Magnetic moments of SrV2B2O7 (R32)

The starting structure is that of BaAl2B2O7 (R32), with Al replaced by V, and Ba replaced by Sr.

Method
VASP relaxed the atoms and the lattice in PBE+U, with PBE PAW potentials (B, O, V_pv, Sr_sv), a 520 eV cutoff, Gaussian smearing of 0.05 eV, U = 3.25 eV on V d and 5×3×5 k-points along the computed cell's own vectors. r2SCAN was run once at that geometry, with no U, from the same starting spins. The spins are collinear and spin–orbit coupling is left out, so no moment has an orbital part. An atom's moment is the part within a sphere round it, so the atoms' moments needn't add up to the cell's. In a test, such moments on V to Ni lay typically 0.2 to 0.4 μB from measured ordered moments. In a test, a search of spin orders like the one below ended with antiparallel spins for three in four known antiferromagnets, and with parallel ones for seven in eight ferromagnets.

Computing times, on virtual CPUs of a shared server
Method | k-points | Work | Runs | Total CPU time
PBE+U (VASP) | 5×3×5 | 1 cell of 24 atoms, relaxed | 8 | 4.4 h
r2SCAN (VASP) | 5×3×5 | 1 cell of 24 atoms, fixed geometry | 1 | 80 min
A total includes any relaxation, mostly from another method's geometry, and further runs for band edges, spin states, other properties or references, whose cells and meshes can differ.

The PBE+U formation energy is against the pure elements, each relaxed by the same method but with no U on V. It includes the fitted corrections of Wang et al. (2021) that the Materials Project uses: −0.687 eV for each O and −1.700 eV for each V. In a test on known compounds, such values lay typically 0.05 eV per atom from measured enthalpies, and over 0.18 in one case of ten. It doesn't show whether the crystal is stable against other compounds.

Structure
The crystal is trigonal (R32). Its 24-atom cell in POSCAR format:
SrV2B2O7
1.0
-5.0824 0 0
0 -8.8029 0
-2.5412 1.4672 8.6033
B O V Sr
4 14 4 2
Direct
0.5967 0.1344 0.8066
0.9033 0.3656 0.1934
0.0967 0.6344 0.8066
0.4033 0.8656 0.1934
0.2913 0.0077 0.189
0.7483 0.2363 0.189
0.177 0.3505 0.189
0.25 0.25 0.5
0.4373 0.2637 0.811
0.9803 0.4923 0.811
0.8659 0.1495 0.811
0.7913 0.5077 0.189
0.2483 0.7363 0.189
0.677 0.8505 0.189
0.75 0.75 0.5
0.9373 0.7637 0.811
0.4803 0.9923 0.811
0.3659 0.6495 0.811
0.3566 0.2145 0.2867
0.1434 0.2855 0.7133
0.8566 0.7145 0.2867
0.6434 0.7855 0.7133
0 0 0
0.5 0.5 0

Spin moments in μB, in the same order of atoms:
PBE+U: −0.01 0.01 0.01 −0.01 0.00 0.00 0.00 0.00 0.00 0.00 0.00 0.00 0.00 0.00 0.00 0.00 0.00 0.00 1.87 −1.87 −1.87 1.87 0.00 0.00
r2SCAN: −0.01 0.01 0.01 −0.01 0.00 0.00 0.00 0.00 0.00 0.00 0.00 0.00 0.00 0.00 0.00 0.00 0.00 0.00 1.80 −1.80 −1.80 1.80 0.00 0.00

Results
Property | Method and value
Net spin moment of the 24-atom cell | PBE+U gives 0.00 μB, r2SCAN gives 0.00 μB
Formation energy | PBE+U gives −2.795 eV/atom
Volume | PBE+U gives 16.04 Å³ per atom

In PBE+U the state given has antiparallel spins that cancel, and a gap at the computed k-points. Its spins started with sizes of 3 μB on V. The cell was doubled to hold this order. The crystal was first relaxed from a start with parallel spins, and two other patterns of signs were then tried at that geometry. The lower lay 6 meV per atom of V below the first state, so it was relaxed in its turn and is the one given. The first had parallel spins, with a net moment of 8.00 μB for this cell. So small a difference leaves the true order open. The relaxation kept the symmetry of the atoms and their starting spins. Any distortions of under 0.02 Å were then averaged out.